Triclinic Rb2Cd2OSeS from first principles

This crystal was modelled from Rb2Cd2OSe2 (C2/m) by replacing 50% of the Se by S in an ordered pattern.

How was it computed?
The geometry is from HSE06 (VASP, 520 eV cutoff) under symmetry constraints. Values from r2SCAN (VASP) and the machine-learned potential MACE-MPA-0 follow a separate relaxation.

Computing times, on virtual CPUs of a shared AMD EPYC server
Method | k-points | One run
HSE06 (VASP) | 2×2×2 | 8.6 min on 16 CPUs
r2SCAN (VASP) | 5×4×4 | 3.7 min on 16 CPUs
PBEsol0 (VASP) | 3×2×2 | 5.4 min on 16 CPUs
MACE-MPA-0 | n/a | under 1 s on 1 CPU
One run is the wall time to compute the 14-atom cell from scratch, at fixed geometry with those k-points, plus any analysis of its bands, orbitals and charges, which differs between methods. Semilocal runs correct the energies, forces and stresses of HSE06 (VASP) for a coarse k-mesh, and a single run's time leaves them out.

The formation energy's elemental references include the S8 molecule. The HSE06 k-mesh is coarse, which can put its gap about 0.1 eV off.

Where are the atoms?
data_Rb2Cd2OSeS
_symmetry_space_group_name_H-M 'P-1'
_symmetry_Int_Tables_number 2
_cell_length_a 6.931
_cell_length_b 7.46
_cell_length_c 8.498
_cell_angle_alpha 106.49
_cell_angle_beta 107.88
_cell_angle_gamma 103.41
loop_
_atom_site_label
_atom_site_fract_x
_atom_site_fract_y
_atom_site_fract_z
O1 0 0 0
O2 0 0 0.5
Se1 0.3527 0.7303 0.271
S1 0.6433 0.2523 0.2235
Rb1 0.1969 0.3011 0.8729
Rb2 0.1955 0.2982 0.3743
Cd1 0.285 0.926 0.0491
Cd2 0.7166 0.0771 0.4444

What is known of its stability?
At 0 K, MACE-MPA-0 finds no imaginary vibration in a supercell of 28 atoms.

What does the calculation predict?
Property | HSE06 | r2SCAN | MACE-MPA-0
Band gap (eV) | 2.55 | 1.96 | n/a
Formation energy (eV/atom) | −1.068 | −1.183 | −1.044
Volume per atom (Å³) | 26.83 | 26.44 | 27.42
Bulk modulus (GPa) | n/a | n/a | 22
Harmonic-mean electron mass (m_e) | n/a | 0.250 | n/a
Harmonic-mean hole mass (m_e) | n/a | 0.77 | n/a

In HSE06 the gap is direct in this ordered cell; the valence edge is mainly Se p, S p and O p. OFR2 in the program VASP has no result, as it failed a test of convergence.